Ba2SrV3O9 (P1)

The starting structure is that of SrMnO3 (P63/mmc), with Mn replaced by V, and the Sr on one of its sites replaced by Ba.

VASP relaxed the atoms and the lattice in PBE+U, with PBE PAW potentials (O, V_pv, Sr_sv, Ba_sv_GW), a 520 eV cutoff, Gaussian smearing of 0.05 eV, U = 3.25 eV on V d and 5×5×2 k-points along the computed cell's own vectors. The spins are collinear and spin–orbit coupling is left out, so no moment has an orbital part. An atom's moment is the part within a sphere round it, so the atoms' moments needn't add up to the cell's. In a test, such moments on V to Ni lay typically 0.2 to 0.4 μB from measured ordered moments. In a test, a search of spin orders like the one below ended with antiparallel spins for three in four known antiferromagnets, and with parallel ones for seven in eight ferromagnets.

Computing times, on virtual CPUs of a shared Intel Xeon server
Method | k-points | Work | Runs | Total CPU time
PBE+U (VASP) | 5×5×2 | 1 cell of 30 atoms, relaxed | 43 | 87 h
A total includes any relaxation, mostly from another method's geometry, and further runs for band edges, spin states, other properties or references, whose cells and meshes can differ.

The PBE+U formation energy is against the pure elements, each relaxed by the same method but with no U on V. It includes the fitted corrections of Wang et al. (2021) that the Materials Project uses: −0.687 eV for each O and −1.700 eV for each V. In a test on known compounds, such values lay typically 0.05 eV per atom from measured enthalpies, and over 0.18 in one case of ten. It doesn't show whether the crystal is stable against other compounds.

The crystal is triclinic (P1). Its 30-atom cell in POSCAR format:
Ba2SrV3O9
1.0
5.7054 0.0044 0.0118
-2.8489 4.9387 -0.0143
0.0289 -0.0235 13.9514
O V Sr Ba
18 6 2 4
Direct
0.4841 0.9662 0.7479
0.0374 0.5237 0.751
0.4796 0.5129 0.7484
0.5295 0.0353 0.2458
0.9748 0.4952 0.2488
0.5132 0.4756 0.2506
0.1539 0.3211 0.9164
0.6459 0.8254 0.9157
0.1404 0.8295 0.9177
0.824 0.6441 0.0811
0.3248 0.1508 0.0807
0.835 0.1412 0.0795
0.8321 0.677 0.4189
0.3341 0.1741 0.4194
0.8315 0.1774 0.4148
0.17 0.3446 0.5875
0.6628 0.8348 0.5866
0.1753 0.8313 0.5872
0.0049 0.0021 0
0.0073 0.0046 0.4971
0.6672 0.3317 0.1549
0.3329 0.6618 0.8446
0.3396 0.6751 0.6516
0.6767 0.3396 0.3463
0.0038 0.0039 0.7528
0.0065 0.0014 0.2489
0.6618 0.329 0.9044
0.3311 0.6602 0.0962
0.3373 0.6717 0.3987
0.6701 0.3395 0.5954

Spin moments in μB, in the same order of atoms:
PBE+U: −0.01 −0.02 −0.01 −0.03 −0.01 −0.02 0.00 −0.04 −0.03 −0.04 0.00 −0.04 −0.02 −0.02 −0.04 −0.03 −0.02 −0.02 1.06 1.79 1.01 0.99 0.18 1.04 0.00 0.00 0.00 0.00 0.00 0.00

Net spin moment of the 30-atom cell: PBE+U gives 6.00 μB
Formation energy: PBE+U gives −2.898 eV/atom
Volume: PBE+U gives 13.11 Å³ per atom

In PBE+U the state given has parallel spins, and a gap at the computed k-points. Its spins started with sizes of 3 μB on V. The crystal was first relaxed from a start with parallel spins, and two other patterns of signs were then tried at that geometry. The first state was taken further. The nearest other had antiparallel spins that cancel, and lay 71 meV per atom of V above it. An order that wasn't tried may lie lower. While the symmetry was kept, the lowest of these states had partly filled d levels and no gap. So it was relaxed again with no symmetry, which lets the d orbitals fill otherwise. That lowered it by 30 meV per atom, and gave the structure and values here. The orders weren't compared again. Any distortions of under 0.02 Å were then averaged out. The crystal started in the space group P63/mmc and ended in P1. That change may belong to this one state at 0 K, and need not be seen in a sample.